K2ZnS2O6 (R-3m)

K2ZnS2O6 was modelled from Cs2CdSe2O6 (R-3m) by replacing Se by S, then replacing Cd by Zn, then replacing Cs by K.

How was it computed?
PBEsol: plane-wave DFT (Quantum ESPRESSO), gave the structure
HSE06@PBE: hybrid DFT (GPAW), at the PBEsol geometry
SevenNet-0: machine-learned potential, relaxed for itself
mBJ: DFT with a model potential (VASP), at the PBEsol geometry

Computing times, on virtual CPUs of a shared server
Method | k-points | One run
PBEsol (Quantum ESPRESSO) | 5×5×5 | 3 min on 2 CPUs
mBJ (VASP) | 5×5×5 | not given
HSE06@PBE (GPAW) | 3×3×3 | not given
SevenNet-0 | n/a | under 1 s on 1 CPU
One run is the wall time to compute the 11-atom cell from scratch, at fixed geometry with those k-points, plus any analysis of its bands, orbitals and charges, which differs between methods.

The formation energy's elemental references include the S8 molecule. In mBJ, the valence edge lies off the points of symmetry and was only roughly located, which at times puts the hole mass 10% or more off.

Where are the atoms?
data_K2ZnS2O6
_symmetry_space_group_name_H-M 'R-3m'
_symmetry_Int_Tables_number 166
_cell_length_a 5.308
_cell_length_b 5.308
_cell_length_c 18.243
_cell_angle_alpha 90
_cell_angle_beta 90
_cell_angle_gamma 120
loop_
_atom_site_label
_atom_site_fract_x
_atom_site_fract_y
_atom_site_fract_z
O1 0.1793 0.3586 0.0745
S1 0 0 0.3734
Zn1 0 0 0
K1 0 0 0.2016

Zn has 6 O at 2.14 Å; S has 3 O at 1.55 Å.

What does the calculation predict?
Band gap (eV): PBEsol gives 4.04, HSE06@PBE gives 5.74, mBJ gives 6.95
Formation energy (eV/atom): PBEsol gives −1.644, SevenNet-0 gives −1.588
Volume per atom (Å³): PBEsol gives 13.49, SevenNet-0 gives 14.23
Bulk modulus (GPa): SevenNet-0 gives 50
Harmonic-mean electron mass (m_e): PBEsol gives 0.531
Harmonic-mean hole mass (m_e): mBJ gives 8.36

In PBEsol the gap is indirect; the valence edge is mainly O p; the conduction edge is mainly Zn s and O s.

What is known of its stability?
At 0 K, SevenNet-0 finds no imaginary vibration in a supercell of 44 atoms.